Relaxed structures: In3Al2P5

Biaxial strain was applied to In3Al2P5 in the (001) plane. Positive strain is tensile. The atoms and the rest of the lattice relaxed, so that the only stress is the imposed one.

In3Al2P5 (I-4m2), relaxed in rVV10 (VASP):
{"group": "I-4m2", "cell": {"a": 4.091, "c": 29.008}, "sites": [["Al", "4e", 0, 0, 0.2953], ["In", "2b", 0, 0, 0.5], ["In", "4e", 0, 0, 0.1065], ["P", "2c", 0, 0.5, 0.25], ["P", "4f", 0, 0.5, 0.0533], ["P", "4f", 0, 0.5, 0.6604]]}

In3Al2P5 (I-4m2), -2% biaxial strain in the (001) plane, relaxed in r2SCAN (our DFT code):
{"group": "I-4m2", "cell": {"a": 3.969, "c": 29.295}, "sites": [["Al", "4e", 0, 0, 0.2956], ["In", "2b", 0, 0, 0.5], ["In", "4e", 0, 0, 0.106], ["P", "2c", 0, 0.5, 0.25], ["P", "4f", 0, 0.5, 0.053], ["P", "4f", 0, 0.5, 0.6596]]}

In3Al2P5 (I-4m2), -2% biaxial strain in the (001) plane, relaxed in rVV10 (VASP):
{"group": "I-4m2", "cell": {"a": 4.009, "c": 29.606}, "sites": [["Al", "4e", 0, 0, 0.2954], ["In", "2b", 0, 0, 0.5], ["In", "4e", 0, 0, 0.1063], ["P", "2c", 0, 0.5, 0.25], ["P", "4f", 0, 0.5, 0.0532], ["P", "4f", 0, 0.5, 0.6602]]}

In3Al2P5 (I-4m2), -1% biaxial strain in the (001) plane, relaxed in r2SCAN (our DFT code):
{"group": "I-4m2", "cell": {"a": 4.009, "c": 28.998}, "sites": [["Al", "4e", 0, 0, 0.2956], ["In", "2b", 0, 0, 0.5], ["In", "4e", 0, 0, 0.1061], ["P", "2c", 0, 0.5, 0.25], ["P", "4f", 0, 0.5, 0.0531], ["P", "4f", 0, 0.5, 0.6597]]}

In3Al2P5 (I-4m2), -1% biaxial strain in the (001) plane, relaxed in rVV10 (VASP):
{"group": "I-4m2", "cell": {"a": 4.05, "c": 29.309}, "sites": [["Al", "4e", 0, 0, 0.2953], ["In", "2b", 0, 0, 0.5], ["In", "4e", 0, 0, 0.1064], ["P", "2c", 0, 0.5, 0.25], ["P", "4f", 0, 0.5, 0.0532], ["P", "4f", 0, 0.5, 0.6603]]}

In3Al2P5 (I-4m2), +1% biaxial strain in the (001) plane, relaxed in r2SCAN (our DFT code):
{"group": "I-4m2", "cell": {"a": 4.09, "c": 28.388}, "sites": [["Al", "4e", 0, 0, 0.2954], ["In", "2b", 0, 0, 0.5], ["In", "4e", 0, 0, 0.1063], ["P", "2c", 0, 0.5, 0.25], ["P", "4f", 0, 0.5, 0.0531], ["P", "4f", 0, 0.5, 0.66]]}

In3Al2P5 (I-4m2), +1% biaxial strain in the (001) plane, relaxed in rVV10 (VASP):
{"group": "I-4m2", "cell": {"a": 4.131, "c": 28.701}, "sites": [["Al", "4e", 0, 0, 0.2952], ["In", "2b", 0, 0, 0.5], ["In", "4e", 0, 0, 0.1066], ["P", "2c", 0, 0.5, 0.25], ["P", "4f", 0, 0.5, 0.0533], ["P", "4f", 0, 0.5, 0.6605]]}

In3Al2P5 (I-4m2), +2% biaxial strain in the (001) plane, relaxed in r2SCAN (our DFT code):
{"group": "I-4m2", "cell": {"a": 4.131, "c": 28.074}, "sites": [["Al", "4e", 0, 0, 0.2953], ["In", "2b", 0, 0, 0.5], ["In", "4e", 0, 0, 0.1064], ["P", "2c", 0, 0.5, 0.25], ["P", "4f", 0, 0.5, 0.0532], ["P", "4f", 0, 0.5, 0.6601]]}

In3Al2P5 (I-4m2), +2% biaxial strain in the (001) plane, relaxed in rVV10 (VASP):
{"group": "I-4m2", "cell": {"a": 4.172, "c": 28.39}, "sites": [["Al", "4e", 0, 0, 0.2049], ["In", "2a", 0, 0, 0], ["In", "4e", 0, 0, 0.3933], ["P", "2d", 0, 0.5, 0.75], ["P", "4f", 0, 0.5, 0.1607], ["P", "4f", 0, 0.5, 0.5533]]}

In3Al2P5 (I-4m2), +2% biaxial strain in the (001) plane, relaxed in r2SCAN+D4 (our DFT code):
{"group": "I-4m2", "cell": {"a": 4.118, "c": 27.968}, "sites": [["Al", "4e", 0, 0, 0.2953], ["In", "2b", 0, 0, 0.5], ["In", "4e", 0, 0, 0.1064], ["P", "2c", 0, 0.5, 0.25], ["P", "4f", 0, 0.5, 0.0532], ["P", "4f", 0, 0.5, 0.6602]]}

In3Al2P5 (I-4m2), +2% biaxial strain in the (001) plane, other dimensions held, relaxed in r2SCAN (our DFT code):
{"group": "I-4m2", "cell": {"a": 4.131, "c": 28.697}, "sites": [["Al", "4e", 0, 0, 0.2045], ["In", "2a", 0, 0, 0], ["In", "4e", 0, 0, 0.3938], ["P", "2d", 0, 0.5, 0.75], ["P", "4f", 0, 0.5, 0.1598], ["P", "4f", 0, 0.5, 0.5531]]}

In3Al2P5 (I-4m2), +2% biaxial strain in the (001) plane, other dimensions held, relaxed in rVV10 (VASP):
{"group": "I-4m2", "cell": {"a": 4.172, "c": 29.008}, "sites": [["Al", "4e", 0, 0, 0.2952], ["In", "2b", 0, 0, 0.5], ["In", "4e", 0, 0, 0.1065], ["P", "2c", 0, 0.5, 0.25], ["P", "4f", 0, 0.5, 0.0533], ["P", "4f", 0, 0.5, 0.6604]]}
